Relaxed structures from a DFT study of La on Si's site in SiC (F-43m); neutral

They can include metastable forms, forms that only their symmetry keeps from distorting, and reference structures, such as a clean host or a free molecule. Many lattices were held, and may come from another functional.

A supercell with the defect (32 C, 1 La and 31 Si atoms, net moment 1 μB), relaxed in r2SCAN:
64
Lattice="0 8.7081 0 -8.7081 0 0 0 0 8.7081" pbc="T T T"
Si -4.358 -0.001 0.002
Si -6.487 2.209 0.036
Si -2.267 2.268 0
Si -8.706 4.359 0.002
Si -4.365 4.366 0.006
Si -2.208 6.488 0.036
C -3.256 1.085 1.085
C -5.412 3.295 1.094
C -1.084 3.257 1.085
C -7.616 5.441 1.092
C -3.294 5.413 1.094
C -5.44 7.617 1.092
C -7.423 1.264 1.286
C -1.263 7.424 1.286
Si -6.494 0.016 2.214
Si -8.673 2.209 2.222
Si -4.354 2.182 2.185
Si -6.525 4.357 2.184
Si -2.181 4.355 2.185
Si -4.356 6.526 2.184
Si -0.015 6.495 2.214
Si -2.208 8.674 2.222
C -5.415 1.091 3.294
C -1.087 1.088 3.263
C -7.615 3.295 3.297
C -3.27 3.271 3.262
C -5.441 5.442 3.268
C -1.09 5.416 3.294
C -7.616 7.617 3.269
C -3.294 7.616 3.297
Si -2.187 2.188 4.334
Si -8.703 4.366 4.344
Si -4.365 8.704 4.344
Si -8.706 -0.001 4.35
Si -6.524 2.182 4.355
Si -4.356 4.357 4.353
Si -6.525 6.526 4.353
Si -2.181 6.525 4.355
C -3.314 1.109 5.395
C -5.447 3.271 5.439
C -1.108 3.315 5.395
C -7.615 5.413 5.415
C -3.27 5.448 5.439
C -5.412 7.616 5.415
C -7.624 1.085 5.453
C -1.084 7.625 5.453
Si -2.267 0.001 6.442
Si 0 2.268 6.442
Si -4.374 2.188 6.522
Si -6.524 4.355 6.528
Si -2.187 4.375 6.522
Si -8.673 6.488 6.501
Si -4.354 6.525 6.528
Si -6.487 8.674 6.501
C -1.421 1.422 7.288
C -7.423 7.424 7.446
C -5.446 1.088 7.622
C -7.624 3.257 7.625
C -3.314 3.315 7.601
C -5.415 5.416 7.619
C -1.087 5.447 7.622
C -3.256 7.625 7.625
La -0.107 0.108 8.602
Si -6.495 6.496 8.693

A supercell with the defect (108 C, 1 La and 107 Si atoms, net moment 1 μB), relaxed in r2SCAN:
216
Lattice="0 13.0622 0 -13.0622 0 0 0 0 13.0622" pbc="T T T"
Si -10.831 2.213 0.038
Si -6.535 2.18 0.001
Si -8.688 4.375 0.002
Si -4.39 4.39 0.003
Si -10.882 6.532 0.001
Si -6.534 6.534 0.001
Si -2.18 6.535 0.001
Si -13.057 8.709 0.005
Si -8.687 8.687 0
Si -4.375 8.688 0.002
Si -2.213 10.831 0.038
Si -6.532 10.882 0.001
Si -8.708 13.058 0.005
C -7.619 1.09 1.091
C -3.257 1.085 1.082
C -9.752 3.311 1.096
C -5.445 3.269 1.091
C -1.085 3.257 1.082
C -11.973 5.441 1.089
C -3.269 5.445 1.091
C -7.608 5.453 1.092
C -9.791 7.614 1.092
C -5.453 7.608 1.092
C -1.09 7.619 1.091
C -11.969 9.792 1.093
C -7.614 9.791 1.092
C -3.311 9.752 1.096
C -9.793 11.969 1.093
C -5.442 11.973 1.089
C -11.769 1.268 1.293
C -1.268 11.769 1.293
Si -10.837 0.017 2.225
Si -6.532 -0.001 2.18
Si -13.024 2.213 2.231
Si -8.698 2.184 2.189
Si -4.357 2.179 2.182
Si -10.875 4.366 2.187
Si -6.531 4.359 2.182
Si -2.178 4.357 2.182
Si -8.704 6.532 2.181
Si -4.358 6.532 2.182
Si 0.001 6.532 2.18
Si -10.881 8.704 2.181
Si -6.532 8.704 2.181
Si -2.183 8.698 2.189
Si -0.017 10.837 2.225
Si -8.704 10.881 2.181
Si -4.366 10.875 2.187
Si -2.213 13.024 2.231
C -9.749 1.091 3.313
C -5.445 1.09 3.269
C -1.085 1.085 3.265
C -11.966 3.311 3.311
C -7.613 3.272 3.272
C -3.266 3.265 3.267
C -9.789 5.449 3.273
C -5.443 5.443 3.268
C -1.09 5.445 3.269
C -11.97 7.614 3.271
C -7.619 7.618 3.269
C -3.273 7.613 3.272
C -1.091 9.749 3.313
C -9.793 9.793 3.269
C -5.449 9.789 3.273
C -11.969 11.969 3.27
C -7.614 11.97 3.271
C -3.311 11.966 3.311
Si -8.687 0 4.375
Si -10.873 2.184 4.364
Si -6.531 2.181 4.357
Si -2.176 2.176 4.355
Si -13.06 4.375 4.374
Si -8.705 4.358 4.357
Si -4.356 4.357 4.354
Si -10.881 6.532 4.358
Si -6.532 6.532 4.356
Si -2.181 6.532 4.357
Si -8.706 8.706 4.356
Si -4.358 8.705 4.357
Si 0.001 8.687 4.375
Si -10.881 10.881 4.358
Si -6.532 10.881 4.358
Si -2.183 10.873 4.364
Si -13.057 13.058 4.354
Si -4.375 13.06 4.374
C -11.971 1.09 5.444
C -3.27 1.091 5.445
C -9.79 3.272 5.449
C -5.445 3.27 5.44
C -1.091 3.27 5.445
C -7.619 5.445 5.444
C -3.27 5.445 5.44
C -9.793 7.618 5.444
C -5.445 7.619 5.444
C -11.97 9.791 5.448
C -7.619 9.793 5.444
C -3.273 9.79 5.449
C -9.791 11.97 5.448
C -1.09 11.971 5.444
C -7.609 1.091 5.453
C -11.971 5.453 5.454
C -1.091 7.609 5.453
C -5.453 11.971 5.454
Si -10.882 -0.001 6.53
Si -2.18 -0.001 6.527
Si -8.705 2.181 6.531
Si -4.362 2.182 6.523
Si 0.001 2.18 6.527
Si -10.88 4.359 6.531
Si -6.533 4.358 6.529
Si -2.182 4.362 6.523
Si -13.061 6.534 6.528
Si -8.706 6.532 6.53
Si -4.357 6.534 6.529
Si -10.881 8.704 6.53
Si -6.532 8.707 6.53
Si -2.181 8.705 6.531
Si -8.704 10.881 6.53
Si -4.358 10.88 6.531
Si 0.001 10.882 6.53
Si -6.534 13.061 6.528
C -9.794 1.09 7.618
C -5.459 1.094 7.603
C -1.093 1.092 7.617
C -11.972 3.269 7.617
C -7.623 3.27 7.617
C -3.28 3.279 7.603
C -9.794 5.443 7.619
C -5.448 5.448 7.615
C -1.094 5.459 7.603
C -11.971 7.608 7.609
C -7.619 7.619 7.617
C -3.27 7.622 7.617
C -9.789 9.789 7.613
C -5.443 9.794 7.619
C -1.09 9.793 7.618
C -11.973 11.973 7.621
C -7.608 11.971 7.609
C -3.269 11.972 7.617
Si -0.002 0.002 8.703
Si -10.88 2.179 8.705
Si -6.539 2.182 8.7
Si -2.195 2.195 8.675
Si -13.059 4.39 8.672
Si -8.708 4.357 8.706
Si -4.363 4.364 8.699
Si -10.88 6.532 8.704
Si -6.533 6.534 8.705
Si -2.182 6.539 8.7
Si -13.06 8.688 8.687
Si -8.705 8.705 8.704
Si -4.356 8.708 8.706
Si -10.875 10.875 8.696
Si -6.531 10.88 8.704
Si -2.178 10.88 8.705
Si -8.688 13.06 8.687
Si -4.39 13.06 8.672
C -3.332 1.112 9.73
C -1.112 3.332 9.73
C -11.98 1.085 9.806
C -7.618 1.091 9.792
C -9.796 3.265 9.797
C -5.459 3.279 9.783
C -11.972 5.445 9.793
C -7.623 5.445 9.792
C -3.28 5.459 9.783
C -9.79 7.613 9.79
C -5.445 7.622 9.792
C -1.091 7.618 9.792
C -11.966 9.752 9.751
C -7.613 9.79 9.79
C -3.266 9.795 9.797
C -9.752 11.966 9.751
C -5.445 11.972 9.793
C -1.085 11.98 9.806
Si -2.276 0.004 10.786
Si -0.004 2.276 10.786
Si -13.024 10.831 10.849
Si -10.831 13.024 10.849
Si -6.535 -0.001 10.882
Si -8.707 2.176 10.886
Si -4.387 2.195 10.867
Si -10.88 4.357 10.884
Si -6.539 4.362 10.88
Si -2.195 4.387 10.867
Si -8.705 6.532 10.881
Si -4.362 6.539 10.88
Si 0.001 6.535 10.882
Si -10.873 8.698 10.879
Si -6.531 8.705 10.881
Si -2.176 8.708 10.886
Si -8.698 10.873 10.879
Si -4.357 10.88 10.884
C -1.431 1.431 11.631
C -11.769 11.769 11.794
C -9.798 1.085 11.977
C -5.445 1.092 11.97
C -11.98 3.257 11.977
C -7.618 3.27 11.972
C -3.332 3.332 11.95
C -9.794 5.445 11.973
C -1.093 5.445 11.97
C -5.459 5.459 11.968
C -11.971 7.619 11.972
C -7.609 7.609 11.971
C -3.27 7.618 11.972
C -9.749 9.749 11.972
C -5.445 9.793 11.973
C -1.085 9.797 11.977
C -7.619 11.971 11.972
C -3.257 11.98 11.977
La -0.109 0.109 12.953
Si -10.837 10.837 13.045
Si -4.359 0.002 13.06
Si -2.276 2.276 13.058
Si -0.002 4.359 13.06

A supercell with the defect (32 C, 1 La and 31 Si atoms, net moment 1 μB), relaxed in HSE06 with r2SCAN's correction to the forces for the k-mesh:
64
Lattice="0 8.6873 0 -8.6873 0 0 0 0 8.6873" pbc="T T T"
Si -4.348 0 0
Si -6.471 2.204 0.034
Si -2.264 2.266 0.002
Si -8.685 4.35 0
Si -4.355 4.357 0.004
Si -2.202 6.473 0.033
C -3.25 1.081 1.082
C -1.083 3.248 1.082
C -5.4 3.286 1.091
C -7.599 5.426 1.089
C -3.287 5.398 1.09
C -5.428 7.598 1.089
C -7.41 1.259 1.281
C -1.26 7.408 1.279
Si -6.479 0.017 2.207
Si -8.652 2.204 2.215
Si -4.344 2.177 2.177
Si -6.509 4.346 2.177
Si -2.175 4.346 2.177
Si -4.345 6.511 2.176
Si -0.014 6.481 2.206
Si -2.202 8.654 2.214
C -5.404 1.087 3.285
C -1.086 1.084 3.255
C -7.598 3.286 3.29
C -3.264 3.262 3.253
C -5.429 5.428 3.26
C -1.089 5.403 3.284
C -7.599 7.598 3.261
C -3.287 7.597 3.289
Si -8.685 0 4.337
Si -6.508 2.177 4.341
Si -2.181 2.183 4.322
Si -4.346 4.347 4.34
Si -8.682 4.357 4.33
Si -6.509 6.51 4.341
Si -2.175 6.51 4.341
Si -4.355 8.683 4.33
C -7.607 1.081 5.44
C -3.308 1.105 5.381
C -5.436 3.262 5.426
C -1.108 3.306 5.381
C -7.598 5.398 5.401
C -3.264 5.434 5.425
C -5.4 7.596 5.401
C -1.083 7.605 5.439
Si -8.683 2.266 6.421
Si -2.264 8.685 6.421
Si -4.364 2.182 6.505
Si -6.508 4.346 6.511
Si -2.181 4.365 6.505
Si -8.653 6.472 6.483
Si -4.344 6.51 6.51
Si -6.471 8.653 6.483
C -1.425 1.424 7.263
C -7.41 7.407 7.428
C -5.435 1.084 7.603
C -7.607 3.247 7.606
C -3.308 3.306 7.582
C -5.404 5.402 7.6
C -1.086 5.432 7.603
C -3.25 7.605 7.606
La -0.107 0.114 8.573
Si -6.479 6.48 8.671

A supercell with the defect (32 C, 1 La and 31 Si atoms, net moment 1 μB), relaxed in PBEsol with r2SCAN's correction to the forces for the k-mesh:
64
Lattice="0 8.7165 0 -8.7165 0 0 0 0 8.7165" pbc="T T T"
Si -4.36 -0.001 0.001
Si -6.495 2.21 0.024
Si -8.714 4.362 0.001
Si -4.37 4.372 0.002
Si -2.208 6.497 0.024
C -3.259 1.086 1.084
C -5.422 3.294 1.095
C -1.088 3.258 1.084
C -7.624 5.442 1.094
C -3.296 5.42 1.095
C -5.444 7.622 1.094
C -7.433 1.253 1.285
C -1.255 7.431 1.285
Si -6.499 0.007 2.216
Si -8.691 2.21 2.22
Si -4.358 2.182 2.183
Si -6.53 4.359 2.184
Si -2.181 4.36 2.183
Si -4.357 6.532 2.184
Si -0.005 6.501 2.216
Si -2.208 8.693 2.22
C -5.425 1.09 3.294
C -1.09 1.088 3.267
C -7.623 3.294 3.297
C -3.276 3.274 3.262
C -5.448 5.446 3.271
C -1.092 5.423 3.294
C -7.624 7.622 3.275
C -3.296 7.622 3.297
Si -2.19 2.192 4.339
Si -8.712 4.372 4.344
Si -4.37 8.714 4.344
Si -8.714 -0.001 4.354
Si -6.532 2.182 4.357
Si -4.36 4.362 4.355
Si -6.53 6.532 4.357
Si -2.181 6.534 4.357
C -3.323 1.109 5.395
C -5.456 3.274 5.443
C -1.111 3.321 5.395
C -7.623 5.42 5.422
C -3.276 5.454 5.443
C -5.422 7.622 5.422
C -7.635 1.086 5.459
C -1.088 7.633 5.459
Si -2.265 0.013 6.449
Si -0.011 2.267 6.449
Si -4.376 2.192 6.525
Si -6.532 4.36 6.534
Si -2.19 4.378 6.525
Si -8.691 6.497 6.507
Si -4.358 6.534 6.534
Si -6.495 8.693 6.507
C -1.417 1.415 7.301
C -7.433 7.431 7.463
C -5.451 1.088 7.629
C -7.635 3.258 7.63
C -3.323 3.321 7.607
C -5.425 5.423 7.627
C -1.09 5.449 7.629
C -3.259 7.633 7.63
La -0.114 0.116 8.601
Si -2.265 2.267 8.704
Si -6.499 6.501 8.71
